Relaxed structures: Ti3Si5C8

In Ti3Si5C8, every Ti atom was replaced by Ge or Hf. Each began in the structure of Ti3Si5C8, and the atoms and the lattice relaxed within its symmetry.

Ge3Si5C8 (P3m1), relaxed in PBEsol:
{"group": "P3m1", "cell": {"a": 3.133, "c": 20.528}, "sites": [["C", "1a", 0, 0, 0.0908], ["C", "1a", 0, 0, 0.5953], ["C", "1b", "1/3", "2/3", 0.3429], ["C", "1b", "1/3", "2/3", 0.7174], ["C", "1b", "1/3", "2/3", 0.9701], ["C", "1c", "2/3", "1/3", 0.2214], ["C", "1c", "2/3", "1/3", 0.4737], ["C", "1c", "2/3", "1/3", 0.8393], ["Ge", "1b", "1/3", "2/3", 0.8733], ["Ge", "1c", "2/3", "1/3", 0.1247], ["Ge", "1c", "2/3", "1/3", 0.3769], ["Si", "1a", 0, 0, 0.5032], ["Si", "1a", 0, 0, 0.9994], ["Si", "1b", "1/3", "2/3", 0.251], ["Si", "1b", "1/3", "2/3", 0.6253], ["Si", "1c", "2/3", "1/3", 0.7474]]}

Hf3Si5C8 (P3m1), relaxed in PBEsol:
{"group": "P3m1", "cell": {"a": 3.242, "c": 21.592}, "sites": [["C", "1a", 0, 0, 0.0843], ["C", "1a", 0, 0, 0.5987], ["C", "1b", "1/3", "2/3", 0.3411], ["C", "1b", "1/3", "2/3", 0.7139], ["C", "1b", "1/3", "2/3", 0.97], ["C", "1c", "2/3", "1/3", 0.2293], ["C", "1c", "2/3", "1/3", 0.4841], ["C", "1c", "2/3", "1/3", 0.8269], ["Hf", "1b", "1/3", "2/3", 0.8674], ["Hf", "1c", "2/3", "1/3", 0.1267], ["Hf", "1c", "2/3", "1/3", 0.3814], ["Si", "1a", 0, 0, 0.51], ["Si", "1a", 0, 0, 0.9965], ["Si", "1b", "1/3", "2/3", 0.2553], ["Si", "1b", "1/3", "2/3", 0.6255], ["Si", "1c", "2/3", "1/3", 0.741]]}

Hf3Si5C8 (P3m1), held on the lattice of Ti3Si5C8, relaxed in r2SCAN:
{"group": "P3m1", "cell": {"a": 3.169, "c": 20.899}, "sites": [["C", "1a", 0, 0, 0.084], ["C", "1a", 0, 0, 0.599], ["C", "1b", "1/3", "2/3", 0.341], ["C", "1b", "1/3", "2/3", 0.7139], ["C", "1b", "1/3", "2/3", 0.9704], ["C", "1c", "2/3", "1/3", 0.23], ["C", "1c", "2/3", "1/3", 0.4848], ["C", "1c", "2/3", "1/3", 0.8264], ["Hf", "1b", "1/3", "2/3", 0.8674], ["Hf", "1c", "2/3", "1/3", 0.1269], ["Hf", "1c", "2/3", "1/3", 0.3817], ["Si", "1a", 0, 0, 0.5099], ["Si", "1a", 0, 0, 0.9961], ["Si", "1b", "1/3", "2/3", 0.2551], ["Si", "1b", "1/3", "2/3", 0.6252], ["Si", "1c", "2/3", "1/3", 0.7404]]}

Hf3Si5C8 (P3m1), held on the lattice of Ti3Si5C8, relaxed in PBEsol:
{"group": "P3m1", "cell": {"a": 3.161, "c": 20.839}, "sites": [["C", "1a", 0, 0, 0.084], ["C", "1a", 0, 0, 0.5989], ["C", "1b", "1/3", "2/3", 0.341], ["C", "1b", "1/3", "2/3", 0.7139], ["C", "1b", "1/3", "2/3", 0.9706], ["C", "1c", "2/3", "1/3", 0.2302], ["C", "1c", "2/3", "1/3", 0.4849], ["C", "1c", "2/3", "1/3", 0.8265], ["Hf", "1b", "1/3", "2/3", 0.8677], ["Hf", "1c", "2/3", "1/3", 0.1273], ["Hf", "1c", "2/3", "1/3", 0.382], ["Si", "1a", 0, 0, 0.5096], ["Si", "1a", 0, 0, 0.9957], ["Si", "1b", "1/3", "2/3", 0.2547], ["Si", "1b", "1/3", "2/3", 0.6249], ["Si", "1c", "2/3", "1/3", 0.7401]]}
